Crystal record: CdB2O4 (I4/m)

This crystal was built from MgB2S4 (I4/m) by replacing S by O, then replacing Mg by Cd.

VASP relaxed the cell in HSE06, with PBE PAW potentials (B, O, Cd), a 520 eV cutoff, Gaussian smearing of 0.02 eV, 25% exact exchange screened at 0.2 1/Å, and energies, forces and stresses corrected to twice the k-points along each axis by r2SCAN's change. That geometry also served for RPA@r2SCAN (VASP). A copy was also relaxed with r2SCAN (VASP).

Computing times, on virtual CPUs of a shared Intel Xeon server
Method | k-points | One run
HSE06 (VASP) | 4×4×4 | 7.8 min on 4 CPUs
r2SCAN (VASP) | 7×7×7 | 3.4 min on 1 CPU
r2SCAN+D3(BJ) (VASP) | 7×7×7 | 4.6 min on 2 CPUs
mTASK (VASP) | 7×7×7 | 3 min on 1 CPU
r2SCAN0 (VASP) | 4×4×4 | 4.6 min on 6 CPUs
RPA@r2SCAN (VASP) | n/a | 41 min on 8 CPUs
HSE06+BSE (VASP) | 8×8×8 | 30 min on 16 CPUs
One run is the wall time to compute the 7-atom cell from scratch, at fixed geometry with those k-points, plus any analysis of its bands, orbitals and charges, which differs between methods. Semilocal runs correct the energies, forces and stresses of HSE06 (VASP) for a coarse k-mesh, and a single run's time leaves them out. The time of a method with +BSE in its name includes its semilocal bands and screening, but not the run whose gap it borrows. The RPA's time for a cell covers about twenty starts of its program, on the primitive cell and several k-meshes, which count as one run.

The RPA's numerical error is about 5 meV per atom in a crystal with a clear gap and 15 in one without, or at times three times that, so it doesn't resolve smaller differences. The HSE06 k-mesh is coarse, which can put its gap about 0.05 eV off.

Property | Method and value
Band gap (eV) | HSE06 gives 4.31, r2SCAN gives 3.16
Formation energy (eV/atom) | HSE06 gives −2.063, r2SCAN gives −2.130, RPA@r2SCAN gives −2.137
Volume per atom (Å³) | HSE06 gives 10.59, r2SCAN gives 10.19
Harmonic-mean electron mass (m_e) | HSE06 gives 0.615, r2SCAN gives 0.577
Harmonic-mean hole mass (m_e) | HSE06 gives 1.57, r2SCAN gives 1.50

In HSE06 the gap is indirect; the valence edge is mainly O p. Excitons were added by the Bethe-Salpeter equation (HSE06+BSE, in VASP), on PBEsol bands moved rigidly to the gap of HSE06. In tests, such excitons' binding energies lay up to 35% above those of published calculations. The ions are held still. In a polar crystal their screening weakens the real binding, at times severalfold if it is well under 1 eV. The equation's k-mesh and limited bands can put its refractive index 5% off, or 10% near the absorption edge. HSE06's gap is often 1 to 3 eV too narrow in a wide-gap crystal, and about 1 eV in a thin film, which puts the excitons too low by as much, and an index up to 15% too high. In HSE06+BSE, the lowest direct exciton's binding energy is 0.74 eV and the mean refractive index at 589 nm is 1.85. The binding energy counts from the smallest direct gap, and that exciton is dark or weak.

At 0 K, PBEsol in the program VASP finds no imaginary vibration at the zone centre.

The crystal is tetragonal (I4/m). Its primitive cell in extended XYZ format, in Å:
7
Lattice="-3.0256 3.0256 2.0244 3.0256 -3.0256 2.0244 3.0256 3.0256 -2.0244" pbc="T T T"
B 0 3.026 1.012
B 3.026 0 1.012
Cd 0 0 0
O 2.141 0.612 0
O 0.884 2.413 2.024
O 0.612 3.91 0
O 2.413 -0.884 2.024

Cd has 4 O at 2.23 Å; B has 4 O at 1.48 Å.